Relaxed structures: Mo

In pure Mo, a fraction x of the Mo atoms was replaced by Nb. Every composition used one cell of 4 atoms, and the atoms and the lattice relaxed.

Mo (Im-3m), relaxed in MS2 (GPAW):
{"group": "Im-3m", "cell": {"a": 3.141}, "sites": [["Mo", "2a", 0, 0, 0]]}

Nb3Mo (Fm-3m), relaxed in PBEsol (VASP):
{"group": "Fm-3m", "cell": {"a": 6.454}, "sites": [["Mo", "4a", 0, 0, 0], ["Nb", "4b", 0, 0, 0.5], ["Nb", "8c", 0.25, 0.25, 0.25]]}
